Relaxed structures: TiPtAl2

A uniaxial stress strained TiPtAl2 along [110]. Positive strain is tensile. The atoms and the rest of the lattice relaxed, so that the only stress is the imposed one.

TiPtAl2 (Fm-3m), -1% uniaxial strain along [110], spin-polarized, relaxed in PBE:
{"group": "Immm", "cell": {"a": 4.37, "b": 4.413, "c": 6.288}, "sites": [["Al", "4j", 0, 0.5, 0.2492], ["Pt", "2c", 0, 0, 0.5], ["Ti", "2a", 0, 0, 0]]}

TiPtAl2 (Fm-3m), -0.5% uniaxial strain along [110], spin-polarized, relaxed in PBE:
{"group": "Immm", "cell": {"a": 4.392, "b": 4.414, "c": 6.264}, "sites": [["Al", "4j", 0, 0.5, 0.2496], ["Pt", "2c", 0, 0, 0.5], ["Ti", "2a", 0, 0, 0]]}

TiPtAl2 (Fm-3m), +0.5% uniaxial strain along [110], spin-polarized, relaxed in PBE:
{"group": "Immm", "cell": {"a": 4.414, "b": 4.436, "c": 6.223}, "sites": [["Al", "4j", 0, 0.5, 0.2496], ["Pt", "2c", 0, 0, 0.5], ["Ti", "2a", 0, 0, 0]]}

TiPtAl2 (Fm-3m), +1% uniaxial strain along [110], spin-polarized, relaxed in PBE:
{"group": "Immm", "cell": {"a": 4.414, "b": 4.458, "c": 6.205}, "sites": [["Al", "4j", 0, 0.5, 0.2493], ["Pt", "2c", 0, 0, 0.5], ["Ti", "2a", 0, 0, 0]]}

TiPtAl2 (Fm-3m), +1% uniaxial strain along [110], other dimensions held, spin-polarized, relaxed in PBE:
{"group": "Immm", "cell": {"a": 4.414, "b": 4.458, "c": 6.243}, "sites": [["Al", "4j", 0, 0.5, 0.2492], ["Pt", "2c", 0, 0, 0.5], ["Ti", "2a", 0, 0, 0]]}
